Relaxed structures: In6P3Sb2As

Films of In6P3Sb2As with (010) faces were cut to different thicknesses. Each has the bulk's composition, and bare surfaces. Indices refer to the conventional cell of the ordered crystal (Cm). On the hexagonal axes of the simpler crystal in which As and Sb aren't told apart, (010) is of the type {11-20}. The in-plane lattice was held at the bulk's, and all atoms relaxed.

The (010) surface of In6P3Sb2As (Cm), 6.5 Å film, relaxed in PBEsol (VASP):
12
Lattice="7.521 0.0001 0 -2.4782 7.0698 0 0 0 17.3685" pbc="T T F"
Sb 5.083 4.364 6.091
P 2.5 0.9 6.434
In -2.253 7.018 6.933
In 2.621 3.361 6.978
In 3.521 0.114 8.684
As 6.077 1.009 8.684
In 6.154 3.692 8.684
P 1.101 4.549 8.684
In 2.621 3.361 10.39
In -2.253 7.018 10.435
P 2.5 0.9 10.934
Sb 5.083 4.364 11.277

The (010) surface of In6P3Sb2As (Cm), 13.0 Å film, relaxed in PBEsol (VASP):
24
Lattice="7.521 0.0001 0 -2.4782 7.0698 0 0 0 23.8662" pbc="T T F"
Sb 5.086 4.344 5.967
P 2.557 0.883 6.569
In -2.16 6.903 7.044
In 2.76 3.331 7.174
In -1.201 3.565 8.403
In 3.645 0.034 8.717
As 6.166 0.946 8.69
P 1.172 4.493 8.78
Sb 4.958 4.442 10.715
In 0.003 0.154 10.82
P 2.433 0.948 10.836
In 2.295 3.539 10.917
In 3.534 0.004 12.95
In -1.236 3.689 13.046
P 1.194 4.483 13.03
Sb 6.197 0.907 13.151
P 2.411 0.958 15.087
In 2.406 3.569 15.15
As 4.927 4.481 15.177
In 0.038 0.03 15.463
In 1.521 6.865 16.693
In -0.92 3.368 16.822
P 1.317 4.418 17.297
Sb 6.325 0.809 17.899

The (010) surface of In6P3Sb2As (Cm), 19.5 Å film, relaxed in PBEsol (VASP):
36
Lattice="7.521 0.0001 0 -2.4782 7.0698 0 0 0 30.3639" pbc="T T F"
Sb 5.112 4.314 5.97
P 2.603 0.875 6.603
In -2.119 6.883 7.004
In 2.788 3.325 7.21
In -1.175 3.554 8.417
As 6.191 0.931 8.618
In 3.671 0.023 8.762
P 1.197 4.479 8.829
In 0.05 0.131 10.712
Sb 4.989 4.423 10.732
P 2.467 0.929 10.893
In 2.326 3.523 10.967
Sb 6.202 0.896 12.991
In 1.08 7.061 13.04
In -1.217 3.654 13.072
P 1.203 4.469 13.091
P 2.454 0.926 15.182
In 2.427 3.547 15.182
As 4.956 4.432 15.182
In -2.39 7.039 15.182
In -1.217 3.654 17.291
P 1.203 4.469 17.273
In 1.08 7.061 17.324
Sb 6.202 0.896 17.373
In 2.326 3.523 19.396
P 2.467 0.929 19.471
Sb 4.989 4.423 19.632
In 0.05 0.131 19.652
P 1.197 4.479 21.535
In 3.671 0.023 21.602
As 6.191 0.931 21.746
In -1.175 3.554 21.947
In 2.788 3.325 23.154
In -2.119 6.883 23.36
P 2.603 0.875 23.761
Sb 5.112 4.314 24.394
